Relaxed structures: Ga5InN6

The amount of Zn in Ga5InN6 was varied, by putting it in place of one Ga atom (site 2 of 3) in cells of 24 and 12 atoms. In each cell the atoms and the lattice relaxed.

Zn substituting for Ga (site 2 of 3) in Ga5InN6 (R3), 10% Zn, relaxed in r2SCAN (VASP):
24
Lattice="-5.6204 0 0 2.8102 4.8674 0 2.8102 1.6225 -10.6194" pbc="T T T"
Zn 2.81 4.867 -10.543
N -2.81 1.622 -8.667
N 0 3.245 -8.518
N 2.81 4.867 -8.495
Ga -0.963 1.632 -7.956
Ga 1.878 3.217 -7.956
Ga -0.915 4.885 -7.956
N -1.028 1.752 -6.001
N 1.807 3.101 -6.001
N -0.779 4.881 -6.001
In 2.81 4.867 -5.374
Ga -2.81 1.622 -5.277
Ga 0 3.245 -5.333
N 0 3.245 -3.355
N -2.81 1.622 -3.283
N 2.81 4.867 -3.24
Ga -0.91 1.634 -2.661
Ga 1.85 3.263 -2.661
Ga -0.94 4.838 -2.661
N -0.812 1.604 -0.725
N 1.827 3.362 -0.725
N -1.015 4.768 -0.725
In -2.81 1.622 -0.024
Ga 2.81 4.867 -0.019

Zn substituting for Ga (site 2 of 3) in Ga5InN6 (R3), 10% Zn, relaxed in PBEsol (VASP):
24
Lattice="-5.6038 0 0 2.8019 4.853 0 2.8019 1.6177 -10.6016" pbc="T T T"
Zn 2.802 4.853 -10.522
N -2.802 1.618 -8.654
N 0 3.235 -8.501
N 2.802 4.853 -8.487
Ga -0.96 1.625 -7.943
Ga 1.874 3.209 -7.943
Ga -0.915 4.871 -7.943
N -1.024 1.746 -5.992
N 1.802 3.093 -5.992
N -0.778 4.867 -5.992
In 2.802 4.853 -5.358
Ga -2.802 1.618 -5.268
Ga 0 3.235 -5.325
N 0 3.235 -3.352
N -2.802 1.618 -3.281
N 2.802 4.853 -3.231
Ga -0.909 1.631 -2.656
Ga 1.844 3.251 -2.656
Ga -0.935 4.825 -2.656
N -0.809 1.602 -0.725
N 1.819 3.352 -0.725
N -1.01 4.752 -0.725
In -2.802 1.618 -0.02
Ga 2.802 4.853 -0.019

Zn substituting for Ga (site 2 of 3) in Ga5InN6 (R3), 20% Zn, spin-polarized, relaxed in r2SCAN (VASP):
12
Lattice="-5.617 0 0 -2.8085 4.8645 0 2.8085 -1.6215 -5.3314" pbc="T T T"
Zn -2.809 1.621 -5.264
N -5.617 3.243 -3.37
N 0 0 -3.245
N -2.808 1.621 -3.222
Ga -3.743 -0.022 -2.665
Ga -0.918 1.634 -2.665
Ga -3.765 3.253 -2.665
N -3.828 -0.107 -0.722
N -0.802 1.603 -0.722
N -3.796 3.368 -0.722
Ga 0 0 -0.017
In -2.808 1.621 -0.046

Zn substituting for Ga (site 2 of 3) in Ga5InN6 (R3), 20% Zn, spin-polarized, relaxed in PBEsol (VASP):
12
Lattice="-5.6003 0 0 -2.8001 4.85 0 2.8001 -1.6167 -5.3205" pbc="T T T"
Zn -2.8 1.617 -5.25
N -5.6 3.233 -3.365
N 0 0 -3.237
N -2.8 1.617 -3.219
Ga -3.731 -0.022 -2.659
Ga -0.916 1.63 -2.659
Ga -3.754 3.242 -2.659
N -3.815 -0.108 -0.722
N -0.799 1.601 -0.722
N -3.787 3.358 -0.722
Ga 0 0 -0.016
In -2.8 1.617 -0.043
